Computed properties of GeBiS (C2/m)

This crystal was modelled from GeSbS (C2/m) by replacing Sb by Bi.

How was it computed?
We optimised the atoms and lattice with plane-wave r2SCAN+rVV10 in VASP, keeping the symmetry. We then ran the hybrid HSE06 (VASP) on the result.

Computing times, on virtual CPUs of a shared AMD EPYC server
Method | k-points | One run
r2SCAN+rVV10 (VASP) | 11×6×11 | 2.9 min on 16 CPUs
r2SCAN (VASP) | 11×6×11 | 5.5 min on 2 CPUs
SCAN+rVV10 (VASP) | 11×6×11 | 5.4 min on 8 CPUs
HSE06 (VASP) | 10×6×10 | 2.8 h on 16 CPUs
One run is the wall time to compute the 6-atom cell from scratch, at fixed geometry with those k-points, plus any analysis of its bands, orbitals and charges, which differs between methods. HSE06 (VASP) takes its exact exchange from every second k-point along each axis.

The formation energy's elemental references include the S8 molecule. HSE06 tends to make a metal's bands too wide and its moments too large, so a GGA is often nearer to measurement. The density of states is a broadened average over interpolated bands, and can be 20% or more from the value at the Fermi level itself.

Where are the atoms?
The crystal is monoclinic (C2/m). Its primitive cell in POSCAR format:
GeBiS
1.0
0 3.3428 0
-2.7474 0 6.579
7.3655 -1.6714 -0.0671
S Ge Bi
2 2 2
Direct
0.3643 0.764 0.7287
0.6357 0.236 0.2713
0.0722 0.3577 0.1443
0.9278 0.6423 0.8557
0.1333 0.7792 0.2666
0.8667 0.2208 0.7334

What does the calculation predict?
Property | r2SCAN+rVV10 | HSE06
Formation energy (eV/atom) | −0.185 | n/a
Volume per atom (Å³) | 26.90 | n/a
Density of states at E_F (states/eV per atom) | 0.15 | 0.08

It has no band gap in r2SCAN+rVV10, and the states at the Fermi level are mainly Bi p. It has none in HSE06 either.